Relaxed structures: Al2NP

One point defect at a time was put into Al2NP: Al vacancy; Al-on-P antisite; O interstitial. The perfect cell has 28 atoms. Its lattice was held, and the atoms relaxed.

A neutral Al vacancy in Al2NP (R-3m), 28-atom cell, relaxed in r2SCAN (VASP):
27
Lattice="-3.1505 3.6379 5.4871 1.5753 4.5474 -5.4871 -4.7258 -0.9095 -5.4871" pbc="T T T"
Al -3.203 3.628 -6.608
Al -4.578 0.973 -6.435
N -2.96 1.739 -5.549
N -1.563 4.615 -5.516
N -4.663 -0.869 -5.438
N -4.809 4.435 -5.45
Al -1.581 2.684 -4.363
Al -6.395 5.513 -4.417
Al 0.092 5.496 -4.365
Al -3.081 5.537 -4.349
Al -5.09 2.818 -4.188
P -1.275 0.82 -2.834
P -3.248 3.609 -2.843
P -0.095 3.687 -2.765
P -4.811 6.233 -2.758
P -4.546 0.912 -2.705
P -1.5 6.314 -2.691
Al -6.296 1.86 -1.195
Al -3.251 7.272 -1.235
Al -3.071 1.891 -1.024
Al -4.568 4.542 -0.992
Al -1.621 4.564 -1.049
N -4.857 2.633 -0.124
N -1.396 2.641 -0.05
N -3.154 5.681 -0.114
Al -6.161 3.543 1.138
P -2.178 4.505 2.606

A neutral Al-on-P antisite in Al2NP (R-3m), 28-atom cell, relaxed in r2SCAN (VASP):
{"group": "R-3", "cell": {"a": 8.335, "c": 16.461}, "sites": [["Al", "3b", 0, 0, 0.5], ["Al", "6c", 0, 0, 0.2497], ["Al", "18f", 0.0357, 0.2248, 0.3889], ["Al", "18f", 0.0779, 0.2407, 0.9221], ["N", "3a", 0, 0, 0], ["N", "18f", 0.0422, 0.2303, 0.6764], ["P", "18f", 0.0648, 0.476, 0.8319]]}

A neutral Al-on-P antisite in Al2NP (R-3m), 28-atom cell, relaxed in PBEsol (VASP):
{"group": "R-3", "cell": {"a": 8.3, "c": 16.615}, "sites": [["Al", "3a", 0, 0, 0], ["Al", "6c", 0, 0, 0.2508], ["Al", "18f", 0.036, 0.811, 0.8891], ["Al", "18f", 0.075, 0.8351, 0.4228], ["N", "3b", 0, 0, 0.5], ["N", "18f", 0.0422, 0.8102, 0.1755], ["P", "18f", 0.0641, 0.5894, 0.3323]]}

A neutral O interstitial in Al2NP (R-3m), 28-atom cell, relaxed in r2SCAN (VASP):
{"group": "R3", "cell": {"a": 8.335, "c": 16.461}, "sites": [["Al", "3a", 0, 0, 0.3902], ["Al", "3a", 0, 0, 0.8654], ["Al", "9b", 0.0311, 0.2306, 0.5312], ["Al", "9b", 0.042, 0.2338, 0.0631], ["Al", "9b", 0.0955, 0.6893, 0.3971], ["Al", "9b", 0.1583, 0.7226, 0.8749], ["N", "3a", 0, 0, 0.1306], ["N", "9b", 0.0617, 0.4665, 0.4709], ["N", "9b", 0.1481, 0.7237, 0.1273], ["O", "3a", 0, 0, 0.5769], ["P", "3a", 0, 0, 0.678], ["P", "9b", 0.0567, 0.2514, 0.3038], ["P", "9b", 0.1473, 0.725, 0.6206]]}

A neutral O interstitial in Al2NP (R-3m), 28-atom cell, relaxed in PBEsol (VASP):
{"group": "R3", "cell": {"a": 8.3, "c": 16.615}, "sites": [["Al", "3a", 0, 0, 0.4518], ["Al", "3a", 0, 0, 0.9792], ["Al", "9b", 0.0284, 0.7673, 0.1114], ["Al", "9b", 0.0533, 0.8216, 0.6358], ["Al", "9b", 0.1363, 0.4335, 0.9784], ["Al", "9b", 0.1423, 0.4334, 0.4457], ["N", "3a", 0, 0, 0.7116], ["N", "9b", 0.0549, 0.8126, 0.38], ["N", "9b", 0.1346, 0.4021, 0.7051], ["O", "3a", 0, 0, 0.2665], ["P", "3a", 0, 0, 0.1665], ["P", "9b", 0.0557, 0.8139, 0.8862], ["P", "9b", 0.137, 0.4161, 0.2059]]}
